Relaxed structures: In2AlAs3

In In2AlAs3, every In atom was replaced by Ga or Sb. Each began in the structure of In2AlAs3, and the atoms and the lattice relaxed within its symmetry.

Ga2AlAs3 (P3m1), held on the lattice of In2AlAs3, relaxed in PBE (VASP):
{"group": "P3m1", "cell": {"a": 4.263, "c": 10.47}, "sites": [["Al", "1b", "1/3", "2/3", 0.4165], ["As", "1a", 0, 0, 0.9998], ["As", "1b", "1/3", "2/3", 0.6652], ["As", "1c", "2/3", "1/3", 0.335], ["Ga", "1a", 0, 0, 0.7496], ["Ga", "1c", "2/3", "1/3", 0.0839]]}
